Relaxed structures: GaAlO3

In GaAlO3, every Ga atom was replaced by Sc or In. Each began in the structure of GaAlO3, and the atoms and the lattice relaxed within its symmetry.

InAlO3 (C2/m), held on the lattice of GaAlO3, relaxed in PBEsol (VASP):
{"group": "C2/m", "cell": {"a": 12.107, "b": 3.0, "c": 5.718, "beta": 103.49}, "sites": [["Al", "4i", 0.0959, 0, 0.7921], ["In", "4i", 0.1531, 0.5, 0.2993], ["O", "4i", 0.0214, 0.5, 0.7621], ["O", "4i", 0.1647, 0, 0.5613], ["O", "4i", 0.1779, 0, 0.0786]]}
